Relaxed structures: Zn2In2S5

Sheets with different numbers of (0001) layers were taken from layered Zn2In2S5, stacked as in the bulk. Indices refer to the conventional cell of the ordered crystal (P63mc). Each sheet stands free in vacuum, and its atoms and in-plane lattice relaxed.

Zn2In2S5 (P63mc), relaxed in PBE+D3(BJ) (VASP):
{"group": "P6_3mc", "cell": {"a": 3.872, "c": 30.25}, "sites": [["In", "2a", 0, 0, 0.1872], ["In", "2b", "1/3", "2/3", 0.921], ["S", "2b", "1/3", "2/3", 0.0421], ["S", "2b", "1/3", "2/3", 0.2362], ["S", "2b", "1/3", "2/3", 0.4555], ["S", "2b", "1/3", "2/3", 0.6442], ["S", "2b", "1/3", "2/3", 0.8383], ["Zn", "2b", "1/3", "2/3", 0.3101], ["Zn", "2b", "1/3", "2/3", 0.5635]]}

A sheet of Zn2In2S5 (P63mc), 1 layer, relaxed in PBE+D3(BJ) (VASP):
9
Lattice="3.8579 0 0 -1.929 3.3411 0 0 0 25.5064" pbc="T T F"
S 0 2.227 6.46
Zn 1.929 1.114 7.04
S 1.929 1.114 9.573
In 0 0 10.86
S 0 2.227 12.387
Zn 0 2.227 14.6
S 1.929 1.114 15.509
In 1.929 1.114 17.985
S 0 2.227 19.13
